Computed properties of HfNi2Te3 (C2/m)

The starting structure is a calculated one from the Alexandria database (agm002167455).

We optimised the atoms and lattice with plane-wave r2SCAN in our DFT code, keeping the symmetry. We then ran the hybrid HSE06 (our DFT code) on the result. For comparison we relaxed it with PBEsol (our DFT code) and the machine-learned potential PET-OMat-S.

Computing times, on virtual CPUs of a shared AMD EPYC server
Method | k-points | One run
r2SCAN (our DFT code) | 8×5×8 | 2.4 min on 2 CPUs
r2SCAN (VASP) | 8×5×8 | not given
PBEsol (our DFT code) | 8×5×8 | 95 s on 2 CPUs
r2SCAN+rVV10 (our DFT code) | 8×5×8 | 85 s on 2 CPUs
HSE06 (our DFT code) | 8×5×8 | 1.8 min on 16 CPUs
HSE12 (our DFT code) | 8×5×8 | 2.2 min on 16 CPUs
PET-OMat-S | n/a | under 1 s on 1 CPU
One run is the wall time to compute the 12-atom cell from scratch, at fixed geometry with those k-points, plus any analysis of its bands, orbitals and charges, which differs between methods.

The properties listed below are for a state with no moment on Ni. HSE06 tends to make a metal's bands too wide and its moments too large, so a GGA is often nearer to measurement. The density of states is a broadened average over interpolated bands, and can be 20% or more from the value at the Fermi level itself.

Formation energy (eV/atom): r2SCAN gives −0.501, PBEsol gives −0.460, PET-OMat-S gives −0.454
Volume per atom (Å³): r2SCAN gives 23.33, PBEsol gives 22.17, PET-OMat-S gives 23.29
Bulk modulus (GPa): PBEsol gives 57, PET-OMat-S gives 47
Density of states within 0.4 eV of E_F (states/eV per atom): r2SCAN gives 0.78, HSE06 gives 0.53, PBEsol gives 0.77
Shear modulus (GPa): PBEsol gives 28, PET-OMat-S gives 21
Debye temperature from elasticity (K): PBEsol gives 214, PET-OMat-S gives 189

It has no band gap in r2SCAN. It has none in HSE06 or HSE12 either.

At 0 K, PBEsol finds no imaginary vibration at the zone centre.

The crystal is monoclinic (C2/m). Its primitive cell in POSCAR format:
HfNi2Te3
1.0
0 3.8762 0
-1.2901 0 7.193
10.0498 -1.9381 -0.0427
Ni Te Hf
4 6 2
Direct
0.0519 0.1434 0.1039
0.9481 0.8566 0.8961
0.2811 0.5907 0.5622
0.7189 0.4093 0.4378
0.0723 0.8133 0.1446
0.9277 0.1867 0.8554
0.2551 0.2308 0.5102
0.7449 0.7692 0.4898
0.4099 0.6394 0.8198
0.5901 0.3606 0.1802
0.3512 0.9558 0.7024
0.6488 0.0442 0.2976